Relaxed structures: PtNi2

Films of PtNi2 with (010) faces were cut to different thicknesses. Each has the bulk's composition, and bare surfaces. The in-plane lattice was held at the bulk's, and all atoms relaxed.

PtNi2 (C2/m), spin-polarized, relaxed in PBEsol:
{"group": "C2/m", "cell": {"a": 8.074, "b": 3.666, "c": 5.138, "beta": 107.67}, "sites": [["Ni", "2a", 0, 0, 0], ["Ni", "2c", 0, 0, 0.5], ["Ni", "4i", 0.1692, 0.5, 0.8363], ["Pt", "4i", 0.1602, 0.5, 0.322]]}

The (010) surface of PtNi2 (C2/m), 3.7 Å film, spin-polarized, relaxed in PBEsol:
12
Lattice="5.1381 0.0009 0 -2.4514 7.693 0 0 0 14.8334" pbc="T T F"
Pt 1.273 1.254 6.504
Pt 1.414 6.44 6.504
Ni 3.877 1.286 6.61
Ni -1.226 3.846 6.61
Ni 1.343 3.847 6.595
Ni -1.19 6.408 6.61
Ni 0 0 8.223
Ni 2.569 0 8.238
Ni 0.035 2.561 8.223
Ni 2.651 5.133 8.223
Pt 2.64 2.593 8.33
Pt 0.047 5.101 8.33

The (010) surface of PtNi2 (C2/m), 3.7 Å film, spin-polarized, relaxed in r2SCAN:
12
Lattice="5.1707 0.028 0 -2.4263 7.7247 0 0 0 14.8334" pbc="T T F"
Pt 1.26 1.289 6.497
Pt 1.484 6.464 6.497
Ni 3.895 1.312 6.591
Ni -1.213 3.862 6.617
Ni 1.372 3.876 6.629
Ni -1.15 6.441 6.591
Ni 0 0 8.216
Ni 2.585 0.014 8.205
Ni 0.063 2.578 8.243
Ni 2.682 5.175 8.243
Pt 2.698 2.601 8.337
Pt 0.047 5.151 8.337

The (010) surface of PtNi2 (C2/m), 5.5 Å film, spin-polarized, relaxed in PBEsol:
18
Lattice="5.1381 0.0009 0 -2.4514 7.693 0 0 0 16.6668" pbc="T T F"
Pt 1.254 1.229 6.494
Pt 1.432 6.465 6.494
Ni 3.878 1.289 6.607
Ni -1.226 3.846 6.629
Ni 1.343 3.847 6.578
Ni -1.191 6.405 6.607
Ni 0 0 8.333
Ni 2.569 0 8.333
Ni 0.032 2.544 8.333
Pt 2.621 2.588 8.333
Pt 0.066 5.106 8.333
Ni 2.655 5.15 8.333
Ni -1.226 3.846 10.038
Ni 3.878 1.289 10.06
Ni 1.343 3.847 10.088
Ni -1.191 6.405 10.06
Pt 1.254 1.229 10.173
Pt 1.432 6.465 10.173

The (010) surface of PtNi2 (C2/m), 5.5 Å film, spin-polarized, relaxed in r2SCAN:
18
Lattice="5.1707 0.028 0 -2.4263 7.7247 0 0 0 16.6668" pbc="T T F"
Pt 1.275 1.238 6.483
Pt 1.469 6.515 6.483
Ni 3.918 1.317 6.607
Ni -1.213 3.862 6.625
Ni 1.372 3.876 6.561
Ni -1.173 6.436 6.607
Ni 0 0 8.333
Ni 2.585 0.014 8.333
Ni 0.055 2.544 8.333
Pt 2.656 2.631 8.333
Pt 0.089 5.121 8.333
Ni 2.689 5.209 8.333
Ni -1.213 3.862 10.042
Ni 3.918 1.317 10.06
Ni 1.372 3.876 10.106
Ni -1.173 6.436 10.06
Pt 1.275 1.238 10.184
Pt 1.469 6.515 10.184

The (010) surface of PtNi2 (C2/m), 7.3 Å film, spin-polarized, relaxed in PBEsol:
24
Lattice="5.1381 0.0009 0 -2.4514 7.693 0 0 0 18.5002" pbc="T T F"
Pt 1.252 1.237 6.5
Pt 1.435 6.456 6.5
Ni 3.881 1.278 6.612
Ni -1.226 3.846 6.588
Ni 1.343 3.847 6.582
Ni -1.194 6.416 6.612
Ni 0 0 8.349
Ni 2.569 0 8.316
Ni 0.031 2.55 8.321
Pt 2.641 2.606 8.324
Pt 0.046 5.088 8.324
Ni 2.656 5.144 8.321
Pt 1.271 1.242 10.176
Ni 3.882 1.297 10.179
Ni -1.226 3.846 10.151
Ni 1.343 3.847 10.184
Ni -1.195 6.397 10.179
Pt 1.415 6.452 10.176
Ni 0 0 11.913
Ni 2.569 0 11.919
Ni 0.032 2.569 11.888
Ni 2.655 5.125 11.888
Pt 2.66 2.61 12
Pt 0.026 5.084 12

The (010) surface of PtNi2 (C2/m), 7.3 Å film, spin-polarized, relaxed in r2SCAN:
24
Lattice="5.1707 0.028 0 -2.4263 7.7247 0 0 0 18.5002" pbc="T T F"
Pt 1.246 1.255 6.488
Ni 1.372 3.876 6.542
Pt 1.498 6.498 6.488
Ni 3.903 1.29 6.592
Ni -1.213 3.862 6.57
Ni -1.159 6.463 6.592
Ni 2.585 0.014 8.286
Ni 0.043 2.554 8.319
Pt 2.665 2.648 8.301
Pt 0.08 5.104 8.301
Ni 2.702 5.198 8.319
Ni 0 0 8.355
Ni -1.213 3.862 10.146
Pt 1.293 1.242 10.199
Ni 3.915 1.336 10.181
Ni 1.372 3.876 10.215
Ni -1.17 6.417 10.181
Pt 1.452 6.511 10.199
Ni 0 0 11.93
Ni 0.054 2.6 11.908
Ni 2.69 5.153 11.908
Ni 2.585 0.014 11.958
Pt 2.711 2.636 12.012
Pt 0.033 5.117 12.012
